NaLiZrF6 (P312)

This crystal was derived from Li2TiF6 (P-31m) by replacing 50% of the Li by Na in an ordered pattern, then replacing Ti by Zr.

How was it computed?
Structure relaxed by r2SCAN in the program VASP. Also run on that structure: the hybrid HSE06 (VASP) and RPA@r2SCAN (VASP). Relaxed separately: PBEsol (VASP).

Computing times, on virtual CPUs of a shared Intel Xeon server
Method | k-points | One run
r2SCAN (VASP) | 7×7×7 | 4 min on 2 CPUs
PBEsol (VASP) | 7×7×7 | 2.3 min on 1 CPU
OFR2 (VASP) | 7×7×7 | 3.2 min on 1 CPU
HSE06 (VASP) | 8×8×8 | 32 min on 16 CPUs
RPA@r2SCAN (VASP) | n/a | 44 min on 16 CPUs
HSE06+BSE (VASP) | 4×4×4 | 6.3 min on 16 CPUs
One run is the wall time to compute the 9-atom cell from scratch, at fixed geometry with those k-points, plus any analysis of its bands, orbitals and charges, which differs between methods. HSE06 (VASP) takes its exact exchange from every second k-point along each axis. The time of a method with +BSE in its name includes its semilocal bands and screening, but not the run whose gap it borrows. The RPA's time for a cell covers about twenty starts of its program, on the primitive cell and several k-meshes, which count as one run.

The RPA's numerical error is about 5 meV per atom in a crystal with a clear gap and 15 in one without, or at times three times that, so it doesn't resolve smaller differences.

Where are the atoms?
data_NaLiZrF6
_symmetry_space_group_name_H-M 'P312'
_symmetry_Int_Tables_number 149
_cell_length_a 5.176
_cell_length_b 5.176
_cell_length_c 4.742
_cell_angle_alpha 90
_cell_angle_beta 90
_cell_angle_gamma 120
loop_
_atom_site_label
_atom_site_fract_x
_atom_site_fract_y
_atom_site_fract_z
Na1 0.3333 0.6667 0
Li1 0.6667 0.3333 0
F1 0.3298 0.0266 0.2499
Zr1 0 0 0.5

Na has 6 F at 2.22 Å; Li has 6 F at 2.05 Å; Zr has 6 F at 2.03 Å.

What does the calculation predict?
Property | r2SCAN | HSE06 | PBEsol | RPA@r2SCAN
Band gap (eV) | 7.56 | 9.15 | 6.95 | n/a
Formation energy (eV/atom) | −3.677 | n/a | −3.395 | −3.545
Volume per atom (Å³) | 12.22 | n/a | 12.47 | n/a

In r2SCAN the gap is nearly direct; the valence edge is mainly F p; the conduction edge is mainly Zr d. Excitons were added by the Bethe-Salpeter equation (HSE06+BSE, in VASP), on PBEsol bands moved rigidly to the gap of HSE06. In tests, such excitons' binding energies lay up to 35% above those of published calculations. The ions are held still. In a polar crystal their screening weakens the real binding, at times severalfold if it is well under 1 eV. The equation's k-mesh and limited bands can put its refractive index 5% off, or 10% near the absorption edge. HSE06's gap is often 1 to 3 eV too narrow in a wide-gap crystal, and about 1 eV in a thin film, which puts the excitons too low by as much, and an index up to 15% too high. In HSE06+BSE, the lowest direct exciton's binding energy is 3.52 eV, the lowest bright exciton's energy is 6.30 eV and the mean refractive index at 589 nm is 1.56. The binding energy counts from the smallest direct gap, and that exciton is dark or weak.

What is known of its stability?
At 0 K, the machine-learned potential PET-OMat-S finds no imaginary vibration in a supercell of 72 atoms.